Relaxed structures: SrMg2CrN4

In SrMg2CrN4, one N atom in 16 (site 1 of 3) was replaced by O, P or S. All runs used one cell of 32 atoms, in which the atoms and the lattice relaxed.

SrMg2CrN4 (Pmn21), relaxed in PBEsol:
{"group": "Pmn2_1", "cell": {"a": 7.191, "b": 5.61, "c": 5.374}, "sites": [["Cr", "2a", 0, 0.8024, 0.477], ["Mg", "4b", 0.2426, 0.3342, 0.4867], ["N", "2a", 0, 0.1174, 0.5123], ["N", "2a", 0, 0.7405, 0.1596], ["N", "4b", 0.1941, 0.6772, 0.6107], ["Sr", "2a", 0, 0.1546, 0.0002]]}

SrMg2CrN4 (Pmn21), relaxed in r2SCAN:
{"group": "Pmn2_1", "cell": {"a": 7.238, "b": 5.594, "c": 5.39}, "sites": [["Cr", "2a", 0, 0.8012, 0.477], ["Mg", "4b", 0.2433, 0.3328, 0.4861], ["N", "2a", 0, 0.1176, 0.5119], ["N", "2a", 0, 0.7391, 0.1602], ["N", "4b", 0.1923, 0.6755, 0.6114], ["Sr", "2a", 0, 0.1596, 0.9998]]}

SrMg2CrN4 (Pmn21), relaxed in r2SCAN+rVV10:
{"group": "Pmn2_1", "cell": {"a": 7.25, "b": 5.555, "c": 5.372}, "sites": [["Cr", "2a", 0, 0.8014, 0.4769], ["Mg", "4b", 0.2435, 0.3315, 0.4866], ["N", "2a", 0, 0.1193, 0.5117], ["N", "2a", 0, 0.7386, 0.159], ["N", "4b", 0.1921, 0.6758, 0.6118], ["Sr", "2a", 0, 0.1631, 0.9994]]}

O substituting for N (site 1 of 3) in SrMg2CrN4 (Pmn21), 1 in 16, spin-polarized, relaxed in HSE06:
32
Lattice="0 5.5849 5.3988 0 -5.5709 5.3845 7.2118 0.007 5.3917" pbc="T T T"
N 0 -0.631 2.664
Cr 0 1.131 2.823
N 0 -4.207 4.538
N 0 1.509 4.505
N 2.207 -1.789 4.817
N 3.599 0.658 5.315
Sr 0 -0.814 5.394
Mg 1.844 -3.729 5.454
Cr 3.599 -1.089 5.51
Mg 1.871 1.884 5.474
Sr 0 4.633 5.481
N 3.606 -1.43 7.203
N 3.605 4.147 7.21
N 1.379 -3.757 7.478
N 1.399 1.816 7.476
N 5.833 1.821 7.485
O 0 -0.765 7.982
Sr 3.601 -4.675 8.069
Sr 3.611 0.903 8.076
Mg 1.755 -1.853 8.153
Mg 5.448 -1.859 8.183
Cr 0 1.119 8.238
Mg 1.764 3.719 8.19
Mg 5.457 3.725 8.16
N 2.229 -1.764 10.161
N 5.005 -1.782 10.208
N 4.983 3.814 10.169
N 3.613 0.665 10.706
Mg 5.368 -3.722 10.845
Cr 3.613 -1.082 10.902
Mg 5.341 1.891 10.866
N 5.813 1.823 12.867

O substituting for N (site 1 of 3) in SrMg2CrN4 (Pmn21), 1 in 16, spin-polarized, relaxed in PBEsol:
32
Lattice="0 5.5856 5.3927 0 -5.5769 5.3839 7.2076 0.0043 5.3883" pbc="T T T"
N 0 -0.658 2.658
Cr 0 1.116 2.822
N 0 -4.198 4.527
N 0 1.494 4.522
N 2.192 -1.793 4.805
N 3.588 0.676 5.317
Sr 0 -0.824 5.383
Mg 1.857 -3.726 5.452
Cr 3.597 -1.084 5.509
Mg 1.865 1.893 5.459
Sr 0 4.667 5.474
N 3.609 -1.435 7.22
N 3.599 4.146 7.224
N 1.395 -3.769 7.47
N 1.399 1.791 7.477
N 5.813 1.812 7.474
O 0 -0.767 7.964
Sr 3.592 -4.694 8.075
Mg 1.759 -1.861 8.145
Sr 3.616 0.887 8.08
Mg 5.448 3.72 8.15
Mg 5.445 -1.866 8.175
Cr 0 1.1 8.223
Mg 1.762 3.715 8.18
N 2.2 -1.757 10.155
N 5.016 -1.788 10.194
N 5.008 3.824 10.159
N 3.619 0.68 10.706
Mg 5.351 -3.721 10.84
Mg 5.342 1.897 10.848
Cr 3.61 -1.08 10.898
N 5.809 1.796 12.865

O substituting for N (site 1 of 3) in SrMg2CrN4 (Pmn21), 1 in 16, spin-polarized, relaxed in r2SCAN:
32
Lattice="0 5.5784 5.4119 0 -5.5619 5.3949 7.2502 0.0083 5.4034" pbc="T T T"
N 0 -0.647 2.669
Cr 0 1.127 2.829
N 0 1.509 4.529
N 0 -4.194 4.555
N 2.214 -1.79 4.819
N 3.618 0.676 5.328
Sr 0 -0.829 5.415
Mg 1.853 -3.724 5.465
Cr 3.618 -1.084 5.521
Mg 1.877 1.88 5.482
Sr 0 4.613 5.49
N 3.628 -1.431 7.232
N 3.622 4.139 7.24
N 1.391 -3.744 7.486
N 1.406 1.814 7.485
N 5.859 1.826 7.495
O 0 -0.772 8.003
Sr 3.62 -4.651 8.09
Sr 3.631 0.919 8.099
Mg 5.476 -1.852 8.199
Mg 1.769 -1.844 8.169
Mg 1.774 3.718 8.208
Mg 5.482 3.726 8.177
Cr 0 1.117 8.256
N 2.236 -1.763 10.176
N 5.036 -1.781 10.223
N 5.015 3.807 10.185
N 3.632 0.684 10.731
Mg 5.398 -3.716 10.868
Cr 3.633 -1.076 10.925
Mg 5.373 1.888 10.885
N 5.844 1.823 12.888

O substituting for N (site 1 of 3) in SrMg2CrN4 (Pmn21), 1 in 16, spin-polarized, relaxed in r2SCAN+rVV10:
32
Lattice="0 5.5362 5.3956 0 -5.5141 5.3728 7.2695 0.0111 5.3842" pbc="T T T"
N 0 -0.651 2.661
Cr 0 1.118 2.82
N 0 -4.155 4.545
N 0 1.501 4.521
N 2.223 -1.77 4.798
N 3.629 0.685 5.31
Mg 1.856 -3.7 5.441
Sr 0 -0.844 5.399
Cr 3.628 -1.071 5.501
Mg 1.88 1.858 5.459
Sr 0 4.552 5.474
N 3.638 -1.42 7.211
N 3.632 4.105 7.223
N 1.392 -3.71 7.456
N 1.407 1.801 7.457
N 5.877 1.815 7.467
O 0 -0.77 7.979
Sr 3.629 -4.587 8.061
Mg 1.775 -1.814 8.135
Sr 3.64 0.939 8.072
Mg 5.495 3.711 8.147
Mg 5.489 -1.825 8.165
Cr 0 1.111 8.23
Mg 1.78 3.7 8.177
N 2.243 -1.741 10.137
N 5.026 3.784 10.148
N 5.046 -1.759 10.182
N 3.64 0.696 10.695
Mg 5.414 -3.688 10.825
Mg 5.389 1.869 10.843
Cr 3.641 -1.06 10.886
N 5.862 1.812 12.841

P substituting for N (site 1 of 3) in SrMg2CrN4 (Pmn21), 1 in 16, relaxed in HSE06:
32
Lattice="0 5.8674 5.4727 0 -5.8392 5.4436 7.1195 0.0141 5.4581" pbc="T T T"
N 0 -0.64 2.647
Cr 0 1.129 2.87
N 0 -4.07 4.572
N 0 1.407 4.554
N 2.273 -1.905 4.809
Sr 0 -1.023 5.21
N 3.57 0.625 5.388
Mg 1.788 1.949 5.54
Sr 0 5.166 5.507
Mg 1.902 -3.827 5.576
Cr 3.588 -1.171 5.58
N 3.55 -1.503 7.266
N 3.569 4.35 7.281
N 1.419 -4.034 7.616
N 5.7 1.819 7.63
N 1.388 2.116 7.593
P 0 -0.625 8.022
Sr 3.709 -5.073 8.164
Mg 5.344 -1.852 8.222
Sr 3.411 0.78 8.179
Mg 1.776 4.002 8.237
Mg 1.916 -2.163 8.347
Cr 0 1.563 8.346
Mg 5.203 3.69 8.362
N 4.846 -1.891 10.267
N 2.132 -1.903 10.398
N 4.987 3.951 10.412
N 3.549 0.639 10.847
Mg 5.217 -3.813 11.034
Cr 3.532 -1.157 11.038
Mg 5.331 1.963 10.998
N 5.731 2.131 13.051

P substituting for N (site 1 of 3) in SrMg2CrN4 (Pmn21), 1 in 16, relaxed in PBEsol:
32
Lattice="0 5.8821 5.4709 0 -5.8544 5.4424 7.0901 0.0139 5.4566" pbc="T T T"
N 0 -0.656 2.644
Cr 0 1.121 2.866
N 0 -4.088 4.588
N 0 1.401 4.567
N 2.249 -1.906 4.793
Sr 0 -1.012 5.213
N 3.556 0.64 5.383
Mg 1.782 1.959 5.541
Sr 0 5.201 5.509
Mg 1.896 -3.825 5.567
Cr 3.574 -1.161 5.574
N 3.526 -1.495 7.275
N 3.565 4.374 7.289
N 1.434 -4.051 7.607
N 5.656 1.817 7.621
N 1.406 2.114 7.589
P 0 -0.634 8.028
Sr 3.692 -5.096 8.167
Mg 5.326 -1.865 8.211
Sr 3.398 0.772 8.181
Mg 1.764 4.004 8.225
Cr 0 1.541 8.343
Mg 1.91 -2.186 8.353
Mg 5.18 3.682 8.368
N 4.841 -1.892 10.249
N 2.094 -1.903 10.399
N 4.996 3.966 10.413
N 3.534 0.654 10.84
Mg 5.194 -3.811 11.024
Cr 3.516 -1.147 11.031
Mg 5.308 1.973 10.997
N 5.684 2.127 13.045

P substituting for N (site 1 of 3) in SrMg2CrN4 (Pmn21), 1 in 16, relaxed in r2SCAN:
32
Lattice="0 5.8819 5.489 0 -5.8512 5.4572 7.1362 0.0153 5.4731" pbc="T T T"
N 0 -0.653 2.656
Cr 0 1.128 2.877
N 0 -4.08 4.594
N 0 1.411 4.579
N 2.271 -1.915 4.813
Sr 0 -1.027 5.23
N 3.577 0.64 5.403
Sr 0 5.18 5.533
Mg 1.903 -3.832 5.587
Cr 3.596 -1.168 5.593
Mg 1.789 1.961 5.558
N 3.557 -1.504 7.295
N 3.579 4.362 7.311
N 1.431 -4.039 7.628
N 5.705 1.828 7.644
N 1.399 2.129 7.608
P 0 -0.633 8.051
Sr 3.717 -5.077 8.19
Mg 5.354 -1.858 8.245
Sr 3.419 0.789 8.206
Mg 1.782 4.008 8.261
Mg 1.923 -2.172 8.369
Cr 0 1.554 8.365
Mg 5.213 3.694 8.385
N 4.865 -1.9 10.286
N 2.128 -1.907 10.418
N 5.008 3.959 10.434
N 3.56 0.655 10.876
Mg 5.347 1.976 11.031
Mg 5.233 -3.817 11.06
Cr 3.54 -1.153 11.066
N 5.737 2.145 13.081

P substituting for N (site 1 of 3) in SrMg2CrN4 (Pmn21), 1 in 16, relaxed in r2SCAN+rVV10:
32
Lattice="0 5.8579 5.4762 0 -5.8261 5.4433 7.1261 0.0159 5.4597" pbc="T T T"
N 0 -0.658 2.65
Cr 0 1.12 2.871
N 0 -4.054 4.586
N 0 1.403 4.572
N 2.271 -1.905 4.794
Sr 0 -1.036 5.219
N 3.57 0.645 5.391
Mg 1.787 1.949 5.544
Sr 0 5.161 5.524
Mg 1.903 -3.815 5.572
Cr 3.591 -1.161 5.578
N 3.548 -1.5 7.279
N 3.578 4.342 7.295
N 1.431 -4.026 7.607
N 5.695 1.816 7.624
N 1.398 2.122 7.587
P 0 -0.631 8.031
Sr 3.714 -5.051 8.174
Mg 5.346 -1.845 8.22
Sr 3.412 0.791 8.19
Mg 1.78 3.997 8.237
Cr 0 1.551 8.345
Mg 1.919 -2.165 8.351
Mg 5.207 3.677 8.367
N 4.855 -1.889 10.254
N 2.12 -1.895 10.394
N 5.006 3.947 10.411
N 3.556 0.66 10.85
Mg 5.223 -3.799 11.032
Cr 3.535 -1.145 11.038
Mg 5.339 1.965 11.003
N 5.728 2.138 13.047

S substituting for N (site 1 of 3) in SrMg2CrN4 (Pmn21), 1 in 16, spin-polarized, relaxed in HSE06:
32
Lattice="0 5.8417 5.4761 0 -5.809 5.4412 7.1451 0.0163 5.4586" pbc="T T T"
N 0 -0.623 2.668
Cr 0 1.146 2.867
N 0 1.451 4.546
N 0 -4.155 4.614
N 2.252 -1.879 4.828
Sr 0 -0.947 5.238
N 3.577 0.633 5.371
Mg 1.89 -3.824 5.555
Cr 3.586 -1.144 5.57
Mg 1.812 1.964 5.562
Sr 0 5.059 5.553
N 3.561 -1.468 7.262
N 3.584 4.357 7.28
N 1.417 -3.989 7.6
N 5.728 1.836 7.617
N 1.42 2.081 7.577
S 0 -0.714 8.046
Sr 3.683 -5.008 8.15
Mg 5.36 -1.87 8.229
Sr 3.462 0.817 8.167
Mg 1.786 3.955 8.246
Mg 1.947 -2.151 8.336
Cr 0 1.513 8.388
Mg 5.198 3.675 8.354
N 4.893 -1.862 10.287
N 2.16 -1.87 10.366
N 4.985 3.956 10.383
N 3.568 0.649 10.829
Mg 5.255 -3.807 11.014
Cr 3.559 -1.128 11.029
Mg 5.333 1.98 11.02
N 5.725 2.097 13.036

S substituting for N (site 1 of 3) in SrMg2CrN4 (Pmn21), 1 in 16, spin-polarized, relaxed in PBEsol:
32
Lattice="0 5.847 5.4785 0 -5.8067 5.4355 7.1246 0.0201 5.457" pbc="T T T"
N 0 -0.648 2.658
Cr 0 1.131 2.865
N 0 -4.121 4.613
N 0 1.425 4.566
N 2.242 -1.872 4.802
Sr 0 -0.959 5.239
N 3.565 0.656 5.37
Mg 1.902 -3.803 5.55
Cr 3.581 -1.13 5.567
Mg 1.802 1.966 5.55
Sr 0 5.11 5.552
N 3.545 -1.463 7.273
N 3.58 4.364 7.294
N 1.432 -3.991 7.588
N 5.693 1.835 7.61
N 1.422 2.065 7.578
S 0 -0.698 8.042
Sr 3.668 -5.017 8.151
Mg 5.35 -1.869 8.215
Sr 3.456 0.809 8.172
Mg 1.775 3.958 8.236
Mg 1.939 -2.153 8.346
Cr 0 1.507 8.385
Mg 5.186 3.674 8.367
N 4.883 -1.852 10.259
N 2.116 -1.855 10.374
N 5.009 3.972 10.396
N 3.56 0.677 10.827
Mg 5.223 -3.783 11.007
Cr 3.543 -1.11 11.024
Mg 5.322 1.986 11.007
N 5.703 2.086 13.035

S substituting for N (site 1 of 3) in SrMg2CrN4 (Pmn21), 1 in 16, spin-polarized, relaxed in r2SCAN:
32
Lattice="0 5.8471 5.4958 0 -5.806 5.4518 7.17 0.0205 5.4738" pbc="T T T"
N 0 -0.638 2.676
Cr 0 1.143 2.875
N 0 -4.143 4.631
N 0 1.453 4.573
N 2.255 -1.882 4.832
Sr 0 -0.957 5.259
N 3.586 0.653 5.387
Mg 1.897 -3.819 5.568
Cr 3.599 -1.137 5.584
Mg 1.815 1.97 5.573
Sr 0 5.06 5.576
N 3.576 -1.467 7.292
N 3.594 4.359 7.314
N 1.43 -3.982 7.611
N 5.74 1.844 7.633
N 1.425 2.09 7.592
S 0 -0.71 8.07
Sr 3.699 -4.997 8.173
Sr 3.471 0.829 8.195
Mg 5.377 -1.865 8.254
Mg 1.793 3.962 8.276
Mg 1.953 -2.144 8.356
Cr 0 1.516 8.412
Mg 5.217 3.682 8.378
N 4.915 -1.862 10.306
N 2.16 -1.864 10.386
N 5.01 3.963 10.408
N 3.584 0.673 10.861
Mg 5.273 -3.798 11.042
Mg 5.355 1.99 11.047
Cr 3.571 -1.117 11.058
N 5.745 2.111 13.066

S substituting for N (site 1 of 3) in SrMg2CrN4 (Pmn21), 1 in 16, spin-polarized, relaxed in r2SCAN+rVV10:
32
Lattice="0 5.8209 5.4853 0 -5.7757 5.4367 7.1644 0.0226 5.461" pbc="T T T"
N 0 -0.643 2.672
Cr 0 1.135 2.87
N 0 -4.111 4.624
N 0 1.446 4.567
N 2.256 -1.869 4.813
Sr 0 -0.966 5.251
N 3.582 0.661 5.375
Mg 1.899 -3.798 5.553
Cr 3.597 -1.127 5.569
Mg 1.813 1.958 5.559
Sr 0 5.037 5.57
N 3.571 -1.461 7.276
N 3.593 4.337 7.3
N 1.429 -3.964 7.59
N 5.735 1.834 7.614
N 1.423 2.083 7.573
S 0 -0.706 8.053
Sr 3.698 -4.965 8.156
Mg 5.373 -1.848 8.23
Sr 3.466 0.833 8.181
Mg 1.951 -2.131 8.336
Mg 1.791 3.95 8.255
Cr 0 1.515 8.395
Mg 5.214 3.667 8.361
N 4.909 -1.846 10.274
N 2.155 -1.847 10.36
N 5.01 3.951 10.385
N 3.582 0.683 10.836
Mg 5.265 -3.775 11.014
Cr 3.568 -1.105 11.03
Mg 5.351 1.981 11.02
N 5.741 2.105 13.034
